Relaxed structures: Ba2IrO6

In Ba2IrO6, one Ir atom in 4 was replaced by Fe, Rh or Pt. All runs used one cell of 36 atoms, in which the atoms and the lattice relaxed.

Ba2IrO6 (P63mc), relaxed in HSE12:
{"group": "P6_3mc", "cell": {"a": 5.707, "c": 9.306}, "sites": [["Ba", "2a", 0, 0, 0.4996], ["Ba", "2b", "1/3", "2/3", 0.7346], ["Ir", "2b", "1/3", "2/3", 0.348], ["O", "6c", 0.0325, 0.5163, 0.4657], ["O", "6c", 0.1778, 0.3557, 0.2402]]}

Ba2IrO6 (P63mc), relaxed in HSE06:
{"group": "P6_3mc", "cell": {"a": 5.719, "c": 9.331}, "sites": [["Ba", "2a", 0, 0, 0.4996], ["Ba", "2b", "1/3", "2/3", 0.7349], ["Ir", "2b", "1/3", "2/3", 0.3482], ["O", "6c", 0.0316, 0.5158, 0.4657], ["O", "6c", 0.1776, 0.3552, 0.24]]}

Fe substituting for Ir in Ba2IrO6 (P63mc), 1 in 4, spin-polarized, relaxed in r2SCAN:
36
Lattice="5.7425 0 0 -2.8713 -4.9732 0 0 0 -18.5035" pbc="T T T"
Ba 2.871 -1.658 -16.367
O -1.348 -4.094 -16.31
O 1.348 -4.094 -16.31
O 0 -1.759 -16.31
Ir 0 -3.315 -15.282
O 0 -4.828 -14.182
O -1.31 -2.559 -14.182
O 1.31 -2.559 -14.182
Ba 0 0 -13.898
Ba 0 -3.315 -11.705
O 2.871 -3.219 -11.681
O 1.519 -0.877 -11.681
O 4.224 -0.877 -11.681
Ir 2.871 -1.658 -10.665
O 1.562 -2.413 -9.557
O 4.18 -2.413 -9.557
O 2.871 -0.146 -9.557
Ba 0 0 -9.262
O -1.349 -4.094 -7.053
O 1.349 -4.094 -7.053
O 0 -1.758 -7.053
Ba 2.871 -1.658 -7.075
Ir 0 -3.315 -6.033
O 0 -4.824 -4.93
O -1.306 -2.561 -4.93
O 1.306 -2.561 -4.93
Ba 0 0 -4.545
Ba 0 -3.315 -2.418
O 2.871 -3.2 -2.359
O 1.536 -0.887 -2.359
O 4.207 -0.887 -2.359
Fe 2.871 -1.658 -1.448
O 1.621 -2.379 -0.329
O 4.121 -2.379 -0.329
O 2.871 -0.214 -0.329
Ba 0 0 -0.003

Fe substituting for Ir in Ba2IrO6 (P63mc), 1 in 4, spin-polarized, relaxed in PBEsol (doubtful):
36
Lattice="5.66 0 0 -2.83 -4.9017 0 0 0 -18.3474" pbc="T T T"
Ba 2.83 -1.634 -16.288
O -1.343 -4.043 -16.183
O 1.343 -4.043 -16.183
O 0 -1.717 -16.183
Ir 0 -3.268 -15.162
O 0 -4.778 -14.056
O -1.308 -2.513 -14.056
O 1.308 -2.513 -14.056
Ba 0 0 -13.797
Ba 0 -3.268 -11.62
O 2.83 -3.192 -11.593
O 1.481 -0.855 -11.593
O 4.179 -0.855 -11.593
Ir 2.83 -1.634 -10.566
O 1.518 -2.391 -9.466
O 4.142 -2.391 -9.466
O 2.83 -0.119 -9.466
Ba 0 0 -9.185
O -1.343 -4.043 -7.01
O 1.343 -4.043 -7.01
O 0 -1.717 -7.01
Ba 2.83 -1.634 -7.005
Ir 0 -3.268 -5.974
O 0 -4.78 -4.888
O -1.309 -2.512 -4.888
O 1.309 -2.512 -4.888
Ba 0 0 -4.444
Ba 0 -3.268 -2.34
O 2.83 -3.17 -2.348
O 1.5 -0.866 -2.348
O 4.16 -0.866 -2.348
Fe 2.83 -1.634 -1.409
O 1.567 -2.363 -0.293
O 4.093 -2.363 -0.293
O 2.83 -0.175 -0.293
Ba 0 0 -0.095

Fe substituting for Ir in Ba2IrO6 (P63mc), 1 in 4, spin-polarized, relaxed in HSE12:
36
Lattice="5.745 0 0 -2.8725 -4.9753 0 0 0 -18.5147" pbc="T T T"
Ba 0 0 -18.401
O -1.337 -4.089 -16.308
O 1.337 -4.089 -16.308
O 0 -1.773 -16.308
Ba 2.872 -1.658 -16.329
Ir 0 -3.317 -15.297
O 0 -4.803 -14.196
O -1.287 -2.574 -14.196
O 1.287 -2.574 -14.196
Ba 0 0 -13.918
Ba 0 -3.317 -11.737
O 2.872 -3.202 -11.669
O 1.536 -0.887 -11.669
O 4.209 -0.887 -11.669
Ir 2.872 -1.658 -10.684
O 1.59 -2.399 -9.572
O 4.155 -2.399 -9.572
O 2.872 -0.177 -9.572
Ba 0 0 -9.287
O -1.33 -4.085 -7.05
O 1.33 -4.085 -7.05
O 0 -1.781 -7.05
Ba 2.872 -1.658 -7.102
Ir 0 -3.317 -6.059
O 0 -4.798 -4.96
O -1.283 -2.576 -4.96
O 1.283 -2.576 -4.96
Ba 0 0 -4.537
Ba 0 -3.317 -2.423
O 2.872 -3.186 -2.354
O 1.549 -0.895 -2.354
O 4.196 -0.895 -2.354
Fe 2.872 -1.658 -1.44
O 1.627 -2.378 -0.356
O 4.118 -2.378 -0.356
O 2.872 -0.22 -0.356

Fe substituting for Ir in Ba2IrO6 (P63mc), 1 in 4, spin-polarized, relaxed in HSE06:
36
Lattice="5.7558 0 0 -2.8779 -4.9847 0 0 0 -18.5614" pbc="T T T"
Ba 0 0 -18.463
O -1.339 -4.096 -16.355
O 1.339 -4.096 -16.355
O 0 -1.777 -16.355
Ba 2.878 -1.662 -16.377
Ir 0 -3.323 -15.335
O 0 -4.816 -14.236
O -1.293 -2.577 -14.236
O 1.293 -2.577 -14.236
Ba 0 0 -13.941
Ba 0 -3.323 -11.751
O 2.878 -3.209 -11.705
O 1.538 -0.888 -11.705
O 4.218 -0.888 -11.705
Ir 2.878 -1.662 -10.708
O 1.588 -2.406 -9.598
O 4.168 -2.406 -9.598
O 2.878 -0.172 -9.598
Ba 0 0 -9.299
O -1.336 -4.094 -7.069
O 1.336 -4.094 -7.069
O 0 -1.781 -7.069
Ba 2.878 -1.662 -7.109
Ir 0 -3.323 -6.069
O 0 -4.812 -4.967
O -1.289 -2.579 -4.967
O 1.289 -2.579 -4.967
Ba 0 0 -4.56
Ba 0 -3.323 -2.431
O 2.878 -3.195 -2.357
O 1.55 -0.895 -2.357
O 4.206 -0.895 -2.357
Fe 2.878 -1.662 -1.444
O 1.63 -2.382 -0.352
O 4.125 -2.382 -0.352
O 2.878 -0.221 -0.352

Rh substituting for Ir in Ba2IrO6 (P63mc), 1 in 4, spin-polarized, relaxed in r2SCAN:
36
Lattice="5.7311 0 0 -2.8655 -4.9633 0 0 0 -18.6655" pbc="T T T"
Ba 0 0 -18.649
Ba 2.866 -1.654 -16.513
O -1.347 -4.086 -16.411
O 1.347 -4.086 -16.411
O 0 -1.754 -16.411
Ir 0 -3.309 -15.395
O 0 -4.818 -14.288
O -1.307 -2.554 -14.288
O 1.307 -2.554 -14.288
Ba 0 0 -13.997
Ba 0 -3.309 -11.813
O 2.866 -3.215 -11.774
O 1.514 -0.874 -11.774
O 4.217 -0.874 -11.774
Ir 2.866 -1.654 -10.755
O 1.556 -2.411 -9.651
O 4.175 -2.411 -9.651
O 2.866 -0.142 -9.651
Ba 0 0 -9.353
Ba 2.866 -1.654 -7.168
O -1.343 -4.084 -7.146
O 1.343 -4.084 -7.146
O 0 -1.759 -7.146
Ir 0 -3.309 -6.114
O 0 -4.818 -5.028
O -1.307 -2.554 -5.028
O 1.307 -2.554 -5.028
Ba 0 0 -4.605
O 2.866 -3.233 -2.468
O 1.499 -0.865 -2.468
O 4.233 -0.865 -2.468
Ba 0 -3.309 -2.415
Rh 2.866 -1.654 -1.323
O 1.522 -2.43 -0.262
O 4.209 -2.43 -0.262
O 2.866 -0.103 -0.262

Rh substituting for Ir in Ba2IrO6 (P63mc), 1 in 4, spin-polarized, relaxed in PBEsol (doubtful):
36
Lattice="5.6575 0 0 -2.8288 -4.8996 0 0 0 -18.3502" pbc="T T T"
Ba 2.829 -1.633 -16.297
O -1.345 -4.043 -16.181
O 1.345 -4.043 -16.181
O 0 -1.714 -16.181
Ir 0 -3.266 -15.169
O 0 -4.776 -14.058
O -1.307 -2.512 -14.058
O 1.307 -2.512 -14.058
Ba 0 0 -13.808
Ba 0 -3.266 -11.63
O 2.829 -3.19 -11.595
O 1.48 -0.855 -11.595
O 4.177 -0.855 -11.595
Ir 2.829 -1.633 -10.569
O 1.517 -2.39 -9.468
O 4.14 -2.39 -9.468
O 2.829 -0.119 -9.468
Ba 0 0 -9.183
O -1.343 -4.042 -7.002
O 1.343 -4.042 -7.002
O 0 -1.716 -7.002
Ba 2.829 -1.633 -7.012
Ir 0 -3.266 -5.961
O 0 -4.784 -4.882
O -1.314 -2.508 -4.882
O 1.314 -2.508 -4.882
Ba 0 0 -4.504
O 2.829 -3.211 -2.395
O 1.462 -0.844 -2.395
O 4.196 -0.844 -2.395
Ba 0 -3.266 -2.333
Rh 2.829 -1.633 -1.364
O 1.505 -2.397 -0.248
O 4.152 -2.397 -0.248
O 2.829 -0.105 -0.248
Ba 0 0 -0.125

Rh substituting for Ir in Ba2IrO6 (P63mc), 1 in 4, spin-polarized, relaxed in HSE06:
36
Lattice="5.7329 0 0 -2.8665 -4.9648 0 0 0 -18.8866" pbc="T T T"
Ba 0 0 -18.665
O -1.34 -4.084 -16.558
O 1.34 -4.084 -16.558
O 0 -1.762 -16.558
Ba 2.866 -1.655 -16.583
Ir 0 -3.31 -15.539
O 0 -4.804 -14.439
O -1.294 -2.563 -14.439
O 1.294 -2.563 -14.439
Ba 0 0 -14.142
Ba 0 -3.31 -11.957
O 2.866 -3.2 -11.891
O 1.528 -0.882 -11.891
O 4.205 -0.882 -11.891
Ir 2.866 -1.655 -10.892
O 1.577 -2.4 -9.782
O 4.156 -2.4 -9.782
O 2.866 -0.166 -9.782
Ba 0 0 -9.48
Ba 2.866 -1.655 -7.301
O -1.332 -4.079 -7.236
O 1.332 -4.079 -7.236
O 0 -1.772 -7.236
Ir 0 -3.31 -6.222
O 0 -4.801 -5.135
O -1.291 -2.564 -5.135
O 1.291 -2.564 -5.135
Ba 0 0 -4.778
Ba 0 -3.31 -2.46
O 2.866 -3.187 -2.539
O 1.539 -0.889 -2.539
O 4.194 -0.889 -2.539
Rh 2.866 -1.655 -1.294
O 1.531 -2.426 -0.305
O 4.202 -2.426 -0.305
O 2.866 -0.113 -0.305

Pt substituting for Ir in Ba2IrO6 (P63mc), 1 in 4, relaxed in r2SCAN:
36
Lattice="5.7268 0 0 -2.8634 -4.9596 0 0 0 -18.5972" pbc="T T T"
Ba 2.863 -1.653 -16.49
O -1.345 -4.083 -16.369
O 1.345 -4.083 -16.369
O 0 -1.753 -16.369
Ir 0 -3.306 -15.364
O 0 -4.813 -14.25
O -1.305 -2.553 -14.25
O 1.305 -2.553 -14.25
Ba 0 0 -13.976
Ba 0 -3.306 -11.785
O 2.863 -3.211 -11.738
O 1.515 -0.874 -11.738
O 4.212 -0.874 -11.738
Ir 2.863 -1.653 -10.716
O 1.555 -2.409 -9.614
O 4.172 -2.409 -9.614
O 2.863 -0.142 -9.614
Ba 0 0 -9.301
O -1.341 -4.081 -7.1
O 1.341 -4.081 -7.1
O 0 -1.758 -7.1
Ba 2.863 -1.653 -7.119
Ir 0 -3.306 -6.06
O 0 -4.821 -4.984
O -1.312 -2.549 -4.984
O 1.312 -2.549 -4.984
Ba 0 0 -4.552
Ba 0 -3.306 -2.385
O 2.863 -3.255 -2.422
O 1.476 -0.852 -2.422
O 4.25 -0.852 -2.422
Pt 2.863 -1.653 -1.373
O 1.522 -2.428 -0.252
O 4.205 -2.428 -0.252
O 2.863 -0.104 -0.252
Ba 0 0 -0.104

Pt substituting for Ir in Ba2IrO6 (P63mc), 1 in 4, relaxed in PBEsol:
36
Lattice="5.6672 0 0 -2.8336 -4.9079 0 0 0 -18.3873" pbc="T T T"
Ba 2.834 -1.636 -16.294
O -1.346 -4.049 -16.198
O 1.346 -4.049 -16.198
O 0 -1.718 -16.198
Ir 0 -3.272 -15.187
O 0 -4.782 -14.076
O -1.308 -2.517 -14.076
O 1.308 -2.517 -14.076
Ba 0 0 -13.826
Ba 0 -3.272 -11.649
O 2.834 -3.194 -11.618
O 1.484 -0.857 -11.618
O 4.183 -0.857 -11.618
Ir 2.834 -1.636 -10.593
O 1.522 -2.393 -9.492
O 4.145 -2.393 -9.492
O 2.834 -0.122 -9.492
Ba 0 0 -9.206
O -1.343 -4.047 -7.031
O 1.343 -4.047 -7.031
O 0 -1.721 -7.031
Ba 2.834 -1.636 -7.037
Ir 0 -3.272 -5.99
O 0 -4.79 -4.912
O -1.315 -2.513 -4.912
O 1.315 -2.513 -4.912
Ba 0 0 -4.521
Ba 0 -3.272 -2.366
O 2.834 -3.236 -2.405
O 1.448 -0.836 -2.405
O 4.22 -0.836 -2.405
Pt 2.834 -1.636 -1.356
O 1.491 -2.411 -0.239
O 4.176 -2.411 -0.239
O 2.834 -0.085 -0.239
Ba 0 0 -0.103
